Crystal record: NaInH2O2 (P-4m2)

NaInH2O2 was modelled from NaLiH2O2 (C2; itself made from LiOH by substitution) by replacing Li by In.

We optimised the atoms and lattice with plane-wave PBE+D3(BJ) in VASP, keeping the symmetry. We then ran r2SCAN+rVV10 (VASP) on the result. For comparison we relaxed it with the machine-learned potential MACE-MPA-0+D3(BJ).

Computing times, on virtual CPUs of a shared server
Method | k-points | One run
PBE+D3(BJ) (VASP) | 10×10×13 | 76 s on 1 CPU
r2SCAN+rVV10 (VASP) | 10×10×13 | 7.9 min on 1 CPU
MACE-MPA-0+D3(BJ) | n/a | under 1 s on 1 CPU
One run is the wall time to compute the 6-atom cell from scratch, at fixed geometry with those k-points, plus any analysis of its bands, orbitals and charges, which differs between methods.

The cell's proportions changed by 26% as it relaxed.

data_NaInH2O2
_symmetry_space_group_name_H-M 'P-4m2'
_symmetry_Int_Tables_number 115
_cell_length_a 4.949
_cell_length_b 4.949
_cell_length_c 2.951
_cell_angle_alpha 90
_cell_angle_beta 90
_cell_angle_gamma 90
loop_
_atom_site_label
_atom_site_fract_x
_atom_site_fract_y
_atom_site_fract_z
H1 0 0.5 0.0972
In1 0.5 0.5 0.5
O1 0 0.5 0.4302
Na1 0 0 0.5

Property | Method and value
Band gap (eV) | PBE+D3(BJ) gives 0.00, r2SCAN+rVV10 gives 0.25
Formation energy (eV/atom) | PBE+D3(BJ) gives −1.078, MACE-MPA-0+D3(BJ) gives −1.154
Volume per atom (Å³) | PBE+D3(BJ) gives 12.04, MACE-MPA-0+D3(BJ) gives 12.62
Bulk modulus (GPa) | MACE-MPA-0+D3(BJ) gives 37

It has no band gap in PBE+D3(BJ).

At 0 K, MACE-MPA-0+D3(BJ) finds it unstable, with imaginary vibration in a supercell of 48 atoms (down to 80i cm⁻¹).